Crystal record: Ba2ScAsO6 (Fm-3m)

The starting structure is a calculated one from the Open Quantum Materials Database.

How was it computed?
Structure relaxed by r2SCAN in the program VASP. Also run on that structure: G0W0@HSE06 (VASP).

Computing times, on virtual CPUs of a shared AMD EPYC server
Method | k-points | One run
r2SCAN (VASP) | 6×6×6 | 3.2 min on 1 CPU
MS2 (VASP) | 6×6×6 | 5.1 min on 1 CPU
HSE06 (VASP) | 3×3×3 | 7.3 min on 4 CPUs
DD-RSH-CAM (VASP) | 3×3×3 | 9.7 min on 4 CPUs
G0W0@HSE06 (VASP) | 2×2×2 | 10 min on 6 CPUs
evGW0@r2SCAN (VASP) | 2×2×2 | 6.2 min on 4 CPUs
G0W0+BSE (VASP) | 5×5×5 | 13 min on 16 CPUs
One run is the wall time to compute the 10-atom cell from scratch, at fixed geometry with those k-points, plus any analysis of its bands, orbitals and charges, which differs between methods. One run of DD-RSH-CAM (VASP) leaves out the run for its permittivity. The time of a method with +BSE in its name includes its semilocal bands and screening, but not the run whose gap it borrows.

The G0W0@HSE06 gap is rough, as its basis and k-mesh aren't fully converged. For the thermal conductivity, force constants were fitted to randomly displaced supercells, with k-meshes of their own, for the phonons' Boltzmann equation with three-phonon, four-phonon and isotope scattering. The crystal is perfect, ordered and at its 0 K volume, and conduction and scattering by electrons are left out. With r2SCAN or PBEsol, half of about 90 measured crystals came within a fifth and nine in ten within a factor of 2, not counting the softest and most anharmonic, for which no value is given. Heat that tunnels between modes is added, by Wigner's formula. Where no program gave Born charges under r2SCAN, PBEsol's were used, which in eleven tests changed a value by up to 4%. A learned potential lacks long-range dipole forces, and is typically 10 to 25% from DFT.

What does the calculation predict?
Band gap (eV): r2SCAN gives 3.37, G0W0@HSE06 gives 5.64
Formation energy (eV/atom): r2SCAN gives −2.873
Volume per atom (Å³): r2SCAN gives 12.86
Mean lattice thermal conductivity at 300 K (W/(m K)): r2SCAN gives 10.07

In r2SCAN the valence edge is mainly O p; the conduction edge is mainly Sc d, As s and O p. In VASP, PBEsol gives a mean lattice thermal conductivity at 300 K of 9.20 W/(m K) (while in Quantum ESPRESSO it gives 8.50 W/(m K)). The self-consistent evGW0@r2SCAN in the program VASP gives a band gap of 5.52 eV. The machine-learned potential PET-OMat-S disagrees on the mean lattice thermal conductivity at 300 K, giving 6.87 W/(m K). Excitons were added by the Bethe-Salpeter equation (G0W0+BSE, in VASP), on PBEsol bands moved rigidly to the gap of G0W0@HSE06. The equation's k-mesh and limited bands can put its refractive index 5% off, or 10% near the absorption edge. Too narrow a borrowed gap puts the excitons too low by as much, and an index too high. In G0W0+BSE, the mean refractive index at 589 nm is 2.10.

What is known of its stability?
At 0 K, r2SCAN finds no imaginary vibration at the zone centre.

Where are the atoms?
data_Ba2ScAsO6
_symmetry_space_group_name_H-M 'Fm-3m'
_symmetry_Int_Tables_number 225
_cell_length_a 8.012
_cell_length_b 8.012
_cell_length_c 8.012
_cell_angle_alpha 90
_cell_angle_beta 90
_cell_angle_gamma 90
loop_
_atom_site_label
_atom_site_fract_x
_atom_site_fract_y
_atom_site_fract_z
O1 0 0 0.2663
Sc1 0 0 0
As1 0 0 0.5
Ba1 0.25 0.25 0.25